Relaxed structures: InGaSe2

In a sheet of InGaSe2, a fraction x of the Ga atoms was replaced by Al. Every composition used one cell of 8 atoms with 2 of these sites, and the atoms and the in-plane lattice relaxed.

A sheet of InGaSe2, relaxed in PBEsol+D3(BJ) (VASP):
8
Lattice="0 -10.3635 0 3.8344 0 0 0 0 16.2117" pbc="T T F"
Se 1.917 -8.822 6.366
Se 0 -3.701 6.518
In 0 -9.92 7.779
Ga 1.917 -4.597 7.809
In 1.917 -7.1 8.433
Ga 0 -2.059 8.403
Se 1.917 -2.956 9.694
Se 0 -8.198 9.846

A sheet of InGaSe2, relaxed in r2SCAN (our DFT code):
8
Lattice="0 -10.5244 0 3.9086 0 0 0 0 16.2117" pbc="T T F"
Se 1.954 -8.981 6.391
Se 0 -3.779 6.548
In 0 -10.078 7.778
Ga 1.954 -4.67 7.816
In 1.954 -7.206 8.434
Ga 0 -2.09 8.395
Se 1.954 -2.981 9.664
Se 0 -8.303 9.821

A sheet of In2AlGaSe4, relaxed in PBEsol (our DFT code):
8
Lattice="0 -10.4977 0 3.8695 0 0 0 0 16.4077" pbc="T T F"
Se 1.935 -8.922 6.483
Se 0 -3.74 6.633
In 0 -10.064 7.882
Ga 1.935 -4.669 7.918
In 1.935 -7.2 8.514
Al 0 -2.15 8.496
Se 1.935 -2.964 9.781
Se 0 -8.258 9.923

A sheet of In2AlGaSe4, relaxed in PBEsol+D3(BJ) (VASP):
8
Lattice="0 -10.37 0 3.8295 0 0 0 0 16.4077" pbc="T T F"
Se 1.915 -8.789 6.461
Se 0 -3.684 6.614
In 0 -9.942 7.864
Ga 1.915 -4.61 7.911
In 1.915 -7.114 8.531
Al 0 -2.125 8.503
Se 1.915 -2.937 9.802
Se 0 -8.182 9.944

A sheet of In2AlGaSe4, relaxed in r2SCAN (our DFT code):
8
Lattice="0 -10.5303 0 3.9044 0 0 0 0 16.4077" pbc="T T F"
Se 1.952 -8.947 6.488
Se 0 -3.76 6.646
In 0 -10.102 7.864
Ga 1.952 -4.686 7.917
In 1.952 -7.222 8.533
Al 0 -2.159 8.497
Se 1.952 -2.956 9.765
Se 0 -8.284 9.921

A sheet of InAlSe2, relaxed in PBEsol (our DFT code):
8
Lattice="0 -10.5256 0 3.8625 0 0 0 0 16.3753" pbc="T T F"
Se 1.931 -8.966 6.469
Se 0 -3.771 6.618
In 0 -10.082 7.867
Al 1.931 -4.624 7.906
In 1.931 -7.205 8.508
Al 0 -2.137 8.469
Se 1.931 -2.99 9.757
Se 0 -8.32 9.906

A sheet of InAlSe2, relaxed in PBEsol+D3(BJ) (VASP):
8
Lattice="0 -10.3985 0 3.823 0 0 0 0 16.3753" pbc="T T F"
Se 1.911 -8.829 6.447
Se 0 -3.72 6.6
In 0 -9.959 7.845
Al 1.911 -4.568 7.904
In 1.911 -7.119 8.53
Al 0 -2.111 8.472
Se 1.911 -2.959 9.775
Se 0 -8.249 9.928

A sheet of InAlSe2, relaxed in r2SCAN (our DFT code):
8
Lattice="0 -10.551 0 3.8992 0 0 0 0 16.3753" pbc="T T F"
Se 1.95 -8.983 6.472
Se 0 -3.798 6.637
In 0 -10.11 7.845
Al 1.95 -4.634 7.908
In 1.95 -7.218 8.53
Al 0 -2.143 8.467
Se 1.95 -2.979 9.738
Se 0 -8.345 9.903
